CdSnSeTe (I-4m2)

CdSnSeTe was modelled from Pb2SeTe (I41/amd; itself made from PbTe by substitution) by replacing 50% of the Pb by Sn in an ordered pattern, then replacing Pb by Cd.

VASP relaxed the cell in PBEsol, with PBE PAW potentials (Se, Cd, Sn_d, Te), a 500 eV cutoff, Gaussian smearing of 0.1 eV. A copy was also relaxed with the machine-learned potential MACE-MPA-0.

Computing times, on virtual CPUs of a shared Intel Xeon server
Method | k-points | One run
PBEsol (VASP) | 8×8×8 | 55 s on 8 CPUs
r2SCAN (VASP) | 8×8×8 | 7.3 min on 6 CPUs
MACE-MPA-0 | n/a | under 1 s on 1 CPU
One run is the wall time to compute the 8-atom cell from scratch, at fixed geometry with those k-points, plus any analysis of its bands, orbitals and charges, which differs between methods.

A machine-learned potential finds that this structure, once disturbed, distorts and gains at least 12 meV per atom. The density of states is a broadened average over interpolated bands, and can be 20% or more from the value at the Fermi level itself.

Method | Formation energy (eV/atom) | Volume per atom (Å³) | Density of states at E_F (states/eV per atom)
PBEsol | −0.344 | 26.65 | 0.22
MACE-MPA-0 | −0.364 | 28.20 | n/a

It has no band gap in PBEsol.

At 0 K, MACE-MPA-0 finds it unstable, with imaginary vibration at the zone centre (down to 35i cm⁻¹).

The crystal is tetragonal, I-4m2 (No. 119), with a = 5.986 Å, c = 11.897 Å. Its sites are Se 2c (0, 1/2, 1/4), 2a (0, 0, 0); Te 2d (1/2, 0, 1/4), 2b (0, 0, 1/2); Sn 4f (0, 1/2, 0.0099); Cd 4e (0, 0, 0.2412).